Relaxed structures: YScInN3

In YScInN3, every Y atom was replaced by Ga or La. Each began in the structure of YScInN3, and the atoms and the lattice relaxed within its symmetry.

YScInN3 (Imm2), relaxed in HSE06 (VASP):
{"group": "Imm2", "cell": {"a": 3.313, "b": 4.71, "c": 9.852}, "sites": [["In", "2a", 0, 0, 0.3311], ["N", "2b", 0, 0.5, 0.0097], ["N", "2b", 0, 0.5, 0.3246], ["N", "2b", 0, 0.5, 0.6688], ["Sc", "2a", 0, 0, 0.6671], ["Y", "2a", 0, 0, 0.9987]]}

YScInN3 (Imm2), relaxed in mBEEF (VASP):
{"group": "Imm2", "cell": {"a": 3.327, "b": 4.73, "c": 9.902}, "sites": [["In", "2a", 0, 0, 0.3309], ["N", "2b", 0, 0.5, 0.0096], ["N", "2b", 0, 0.5, 0.3247], ["N", "2b", 0, 0.5, 0.6686], ["Sc", "2a", 0, 0, 0.6677], ["Y", "2a", 0, 0, 0.9985]]}

YScInN3 (Imm2), relaxed in r2SCAN+rVV10 (VASP):
{"group": "Imm2", "cell": {"a": 3.32, "b": 4.717, "c": 9.87}, "sites": [["In", "2a", 0, 0, 0.3311], ["N", "2b", 0, 0.5, 0.0101], ["N", "2b", 0, 0.5, 0.3244], ["N", "2b", 0, 0.5, 0.6688], ["Sc", "2a", 0, 0, 0.6669], ["Y", "2a", 0, 0, 0.9986]]}

GaScInN3 (Imm2), unstable to distortion according to a learned potential, relaxed in HSE06 (VASP):
{"group": "Imm2", "cell": {"a": 3.145, "b": 4.54, "c": 9.372}, "sites": [["Ga", "2a", 0, 0, 0.0006], ["In", "2a", 0, 0, 0.3347], ["N", "2b", 0, 0.5, 0.0054], ["N", "2b", 0, 0.5, 0.342], ["N", "2b", 0, 0.5, 0.653], ["Sc", "2a", 0, 0, 0.6643]]}

GaScInN3 (Imm2), unstable to distortion according to a learned potential, relaxed in r2SCAN (VASP):
{"group": "Imm2", "cell": {"a": 3.155, "b": 4.557, "c": 9.401}, "sites": [["Ga", "2a", 0, 0, 0.0007], ["In", "2a", 0, 0, 0.3346], ["N", "2b", 0, 0.5, 0.0054], ["N", "2b", 0, 0.5, 0.3423], ["N", "2b", 0, 0.5, 0.6527], ["Sc", "2a", 0, 0, 0.6643]]}

GaScInN3 (Imm2), unstable to distortion according to a learned potential, relaxed in mBEEF (VASP):
{"group": "Imm2", "cell": {"a": 3.15, "b": 4.565, "c": 9.394}, "sites": [["Ga", "2a", 0, 0, 0.0013], ["In", "2a", 0, 0, 0.3352], ["N", "2b", 0, 0.5, 0.0044], ["N", "2b", 0, 0.5, 0.3415], ["N", "2b", 0, 0.5, 0.6527], ["Sc", "2a", 0, 0, 0.6648]]}

GaScInN3 (Imm2), unstable to distortion according to a learned potential, relaxed in r2SCAN+rVV10 (VASP):
{"group": "Imm2", "cell": {"a": 3.148, "b": 4.545, "c": 9.38}, "sites": [["Ga", "2a", 0, 0, 0.0008], ["In", "2a", 0, 0, 0.3345], ["N", "2b", 0, 0.5, 0.0054], ["N", "2b", 0, 0.5, 0.3422], ["N", "2b", 0, 0.5, 0.6526], ["Sc", "2a", 0, 0, 0.6645]]}

LaScInN3 (Imm2), relaxed in HSE06 (VASP) (doubtful: two programs disagree under PBEsol):
{"group": "Imm2", "cell": {"a": 3.557, "b": 4.453, "c": 11.327}, "sites": [["In", "2a", 0, 0, 0.2874], ["La", "2a", 0, 0, 0.9847], ["N", "2b", 0, 0.5, 0.0566], ["N", "2b", 0, 0.5, 0.329], ["N", "2b", 0, 0.5, 0.6776], ["Sc", "2a", 0, 0, 0.6647]]}

LaScInN3 (Imm2), relaxed in r2SCAN (VASP) (doubtful: two programs disagree under PBEsol):
{"group": "Imm2", "cell": {"a": 3.541, "b": 4.515, "c": 11.217}, "sites": [["In", "2a", 0, 0, 0.2925], ["La", "2a", 0, 0, 0.9856], ["N", "2b", 0, 0.5, 0.0528], ["N", "2b", 0, 0.5, 0.326], ["N", "2b", 0, 0.5, 0.6774], ["Sc", "2a", 0, 0, 0.6656]]}

LaScInN3 (Imm2), relaxed in mBEEF (VASP):
{"group": "Imm2", "cell": {"a": 3.571, "b": 4.451, "c": 11.372}, "sites": [["In", "2a", 0, 0, 0.2882], ["La", "2a", 0, 0, 0.9836], ["N", "2b", 0, 0.5, 0.0549], ["N", "2b", 0, 0.5, 0.3293], ["N", "2b", 0, 0.5, 0.6788], ["Sc", "2a", 0, 0, 0.6652]]}

LaScInN3 (Imm2), relaxed in r2SCAN+rVV10 (VASP):
{"group": "Imm2", "cell": {"a": 3.504, "b": 4.567, "c": 10.982}, "sites": [["In", "2a", 0, 0, 0.2992], ["La", "2a", 0, 0, 0.9868], ["N", "2b", 0, 0.5, 0.0472], ["N", "2b", 0, 0.5, 0.323], ["N", "2b", 0, 0.5, 0.6777], ["Sc", "2a", 0, 0, 0.6662]]}

LaScInN3 (Imm2), held on the lattice of YScInN3, relaxed in HSE06 (VASP):
{"group": "Imm2", "cell": {"a": 3.313, "b": 4.71, "c": 9.852}, "sites": [["In", "2a", 0, 0, 0.3287], ["La", "2a", 0, 0, 0.9946], ["N", "2b", 0, 0.5, 0.0159], ["N", "2b", 0, 0.5, 0.3136], ["N", "2b", 0, 0.5, 0.6803], ["Sc", "2a", 0, 0, 0.6669]]}

LaScInN3 (Imm2), held on the lattice of YScInN3, relaxed in r2SCAN (VASP):
{"group": "Imm2", "cell": {"a": 3.327, "b": 4.728, "c": 9.892}, "sites": [["In", "2a", 0, 0, 0.3287], ["La", "2a", 0, 0, 0.9945], ["N", "2b", 0, 0.5, 0.0163], ["N", "2b", 0, 0.5, 0.3133], ["N", "2b", 0, 0.5, 0.6803], ["Sc", "2a", 0, 0, 0.6669]]}

LaScInN3 (Imm2), held on the lattice of YScInN3, relaxed in mBEEF (VASP):
{"group": "Imm2", "cell": {"a": 3.327, "b": 4.731, "c": 9.902}, "sites": [["In", "2a", 0, 0, 0.3283], ["La", "2a", 0, 0, 0.9944], ["N", "2b", 0, 0.5, 0.0158], ["N", "2b", 0, 0.5, 0.3146], ["N", "2b", 0, 0.5, 0.6795], ["Sc", "2a", 0, 0, 0.6674]]}

LaScInN3 (Imm2), held on the lattice of YScInN3, relaxed in r2SCAN+rVV10 (VASP):
{"group": "Imm2", "cell": {"a": 3.32, "b": 4.717, "c": 9.87}, "sites": [["In", "2a", 0, 0, 0.329], ["La", "2a", 0, 0, 0.9945], ["N", "2b", 0, 0.5, 0.0163], ["N", "2b", 0, 0.5, 0.3132], ["N", "2b", 0, 0.5, 0.6803], ["Sc", "2a", 0, 0, 0.6668]]}
